Relaxed structures: Cu2ZnSiSe4

In Cu2ZnSiSe4, a fraction x of the Cu atoms was replaced by Ag. Every composition used one cell of 8 atoms with 2 of these sites, and the atoms and the lattice relaxed.

Cu2ZnSiSe4 (I-42m), relaxed in HSE06 (our DFT code):
{"group": "I-42m", "cell": {"a": 5.544, "c": 11.19}, "sites": [["Cu", "4d", 0, 0.5, 0.25], ["Se", "8i", 0.2347, 0.2347, 0.6233], ["Si", "2b", 0, 0, 0.5], ["Zn", "2a", 0, 0, 0]]}

Cu2ZnSiSe4 (I-42m), relaxed in LDA (Quantum ESPRESSO):
{"group": "I-42m", "cell": {"a": 5.439, "c": 10.854}, "sites": [["Cu", "4d", 0, 0.5, 0.25], ["Se", "8i", 0.2393, 0.2393, 0.6273], ["Si", "2b", 0, 0, 0.5], ["Zn", "2a", 0, 0, 0]]}

Cu2ZnSiSe4 (I-42m), relaxed in sX-LDA (VASP):
{"group": "I-42m", "cell": {"a": 5.484, "c": 11.175}, "sites": [["Cu", "4d", 0, 0.5, 0.25], ["Se", "8i", 0.2332, 0.2332, 0.6221], ["Si", "2b", 0, 0, 0.5], ["Zn", "2a", 0, 0, 0]]}

CuAgZnSiSe4 (I-4), relaxed in LDA (Quantum ESPRESSO):
{"group": "I-4", "cell": {"a": 5.514, "c": 11.252}, "sites": [["Ag", "2d", 0, 0.5, 0.75], ["Cu", "2c", 0, 0.5, 0.25], ["Se", "8g", 0.2233, 0.7469, 0.3799], ["Si", "2b", 0, 0, 0.5], ["Zn", "2a", 0, 0, 0]]}

CuAgZnSiSe4 (I-4), relaxed in sX-LDA (VASP):
{"group": "I-4", "cell": {"a": 5.524, "c": 11.669}, "sites": [["Ag", "2d", 0, 0.5, 0.75], ["Cu", "2c", 0, 0.5, 0.25], ["Se", "8g", 0.2193, 0.7542, 0.3846], ["Si", "2b", 0, 0, 0.5], ["Zn", "2a", 0, 0, 0]]}

Ag2ZnSiSe4 (I-42m), relaxed in LDA (Quantum ESPRESSO):
{"group": "I-42m", "cell": {"a": 5.502, "c": 12.022}, "sites": [["Ag", "4d", 0, 0.5, 0.25], ["Se", "8i", 0.2378, 0.2378, 0.6125], ["Si", "2b", 0, 0, 0.5], ["Zn", "2a", 0, 0, 0]]}

Ag2ZnSiSe4 (I-42m), relaxed in sX-LDA (VASP):
{"group": "I-42m", "cell": {"a": 5.521, "c": 12.377}, "sites": [["Ag", "4d", 0, 0.5, 0.25], ["Se", "8i", 0.2325, 0.2325, 0.6089], ["Si", "2b", 0, 0, 0.5], ["Zn", "2a", 0, 0, 0]]}
